Relaxed structures: Cd2Zn3SSe4

In Cd2Zn3SSe4, every Cd atom was replaced by Be, Mg or Hg. Each began in the structure of Cd2Zn3SSe4, and the atoms and the lattice relaxed within its symmetry.

Cd2Zn3SSe4 (R3m), relaxed in PBEsol (VASP):
{"group": "R3m", "cell": {"a": 4.069, "c": 50.169}, "sites": [["Cd", "3a", 0, 0, 0.4019], ["Cd", "3a", 0, 0, 0.5975], ["S", "3a", 0, 0, 0.2463], ["Se", "3a", 0, 0, 0.047], ["Se", "3a", 0, 0, 0.4541], ["Se", "3a", 0, 0, 0.6499], ["Se", "3a", 0, 0, 0.8515], ["Zn", "3a", 0, 0, 0.2002], ["Zn", "3a", 0, 0, 0.8029], ["Zn", "3a", 0, 0, 0.9985]]}

Cd2Zn3SSe4 (R3m), relaxed in PBEsol+D3(BJ) (SIESTA):
{"group": "R3m", "cell": {"a": 4.024, "c": 49.511}, "sites": [["Cd", "3a", 0, 0, 0.4027], ["Cd", "3a", 0, 0, 0.5979], ["S", "3a", 0, 0, 0.7534], ["Se", "3a", 0, 0, 0.1484], ["Se", "3a", 0, 0, 0.3502], ["Se", "3a", 0, 0, 0.5457], ["Se", "3a", 0, 0, 0.953], ["Zn", "3a", 0, 0, 0.0018], ["Zn", "3a", 0, 0, 0.1973], ["Zn", "3a", 0, 0, 0.7996]]}

Be2Zn3SSe4 (R3m), relaxed in PBEsol (VASP):
{"group": "R3m", "cell": {"a": 3.807, "c": 46.933}, "sites": [["Be", "3a", 0, 0, 0.399], ["Be", "3a", 0, 0, 0.5992], ["S", "3a", 0, 0, 0.2537], ["Se", "3a", 0, 0, 0.0514], ["Se", "3a", 0, 0, 0.4461], ["Se", "3a", 0, 0, 0.6463], ["Se", "3a", 0, 0, 0.8509], ["Zn", "3a", 0, 0, 0.2044], ["Zn", "3a", 0, 0, 0.7994], ["Zn", "3a", 0, 0, 0.9997]]}

Be2Zn3SSe4 (R3m), relaxed in r2SCAN (VASP):
{"group": "R3m", "cell": {"a": 3.828, "c": 47.165}, "sites": [["Be", "3a", 0, 0, 0.4006], ["Be", "3a", 0, 0, 0.6009], ["S", "3a", 0, 0, 0.7465], ["Se", "3a", 0, 0, 0.1492], ["Se", "3a", 0, 0, 0.3536], ["Se", "3a", 0, 0, 0.5538], ["Se", "3a", 0, 0, 0.9487], ["Zn", "3a", 0, 0, 0.0004], ["Zn", "3a", 0, 0, 0.2006], ["Zn", "3a", 0, 0, 0.7957]]}

Mg2Zn3SSe4 (R3m), relaxed in PBEsol (VASP):
{"group": "R3m", "cell": {"a": 4.027, "c": 49.471}, "sites": [["Mg", "3a", 0, 0, 0.4007], ["Mg", "3a", 0, 0, 0.597], ["S", "3a", 0, 0, 0.2483], ["Se", "3a", 0, 0, 0.048], ["Se", "3a", 0, 0, 0.4528], ["Se", "3a", 0, 0, 0.6491], ["Se", "3a", 0, 0, 0.8517], ["Zn", "3a", 0, 0, 0.2013], ["Zn", "3a", 0, 0, 0.8024], ["Zn", "3a", 0, 0, 0.9987]]}

Hg2Zn3SSe4 (R3m), relaxed in PBEsol (VASP):
{"group": "R3m", "cell": {"a": 4.084, "c": 50.329}, "sites": [["Hg", "3a", 0, 0, 0.4025], ["Hg", "3a", 0, 0, 0.5977], ["S", "3a", 0, 0, 0.2458], ["Se", "3a", 0, 0, 0.0466], ["Se", "3a", 0, 0, 0.4545], ["Se", "3a", 0, 0, 0.6501], ["Se", "3a", 0, 0, 0.8515], ["Zn", "3a", 0, 0, 0.2], ["Zn", "3a", 0, 0, 0.803], ["Zn", "3a", 0, 0, 0.9983]]}

Hg2Zn3SSe4 (R3m), relaxed in PBEsol+D3(BJ) (SIESTA):
{"group": "R3m", "cell": {"a": 4.043, "c": 49.591}, "sites": [["Hg", "3a", 0, 0, 0.403], ["Hg", "3a", 0, 0, 0.5977], ["S", "3a", 0, 0, 0.7538], ["Se", "3a", 0, 0, 0.1481], ["Se", "3a", 0, 0, 0.3503], ["Se", "3a", 0, 0, 0.5454], ["Se", "3a", 0, 0, 0.9533], ["Zn", "3a", 0, 0, 0.0019], ["Zn", "3a", 0, 0, 0.1968], ["Zn", "3a", 0, 0, 0.7998]]}

Hg2Zn3SSe4 (R3m), held on the lattice of Cd2Zn3SSe4, relaxed in HSE06 (VASP):
{"group": "R3m", "cell": {"a": 4.111, "c": 50.632}, "sites": [["Hg", "3a", 0, 0, 0.4022], ["Hg", "3a", 0, 0, 0.5977], ["S", "3a", 0, 0, 0.7539], ["Se", "3a", 0, 0, 0.1486], ["Se", "3a", 0, 0, 0.35], ["Se", "3a", 0, 0, 0.5458], ["Se", "3a", 0, 0, 0.9531], ["Zn", "3a", 0, 0, 0.0015], ["Zn", "3a", 0, 0, 0.1972], ["Zn", "3a", 0, 0, 0.7999]]}

Hg2Zn3SSe4 (R3m), held on the lattice of Cd2Zn3SSe4, relaxed in PBEsol (VASP):
{"group": "R3m", "cell": {"a": 4.069, "c": 50.169}, "sites": [["Hg", "3a", 0, 0, 0.4023], ["Hg", "3a", 0, 0, 0.5974], ["S", "3a", 0, 0, 0.7542], ["Se", "3a", 0, 0, 0.1485], ["Se", "3a", 0, 0, 0.3499], ["Se", "3a", 0, 0, 0.5455], ["Se", "3a", 0, 0, 0.9534], ["Zn", "3a", 0, 0, 0.0017], ["Zn", "3a", 0, 0, 0.197], ["Zn", "3a", 0, 0, 0.8]]}
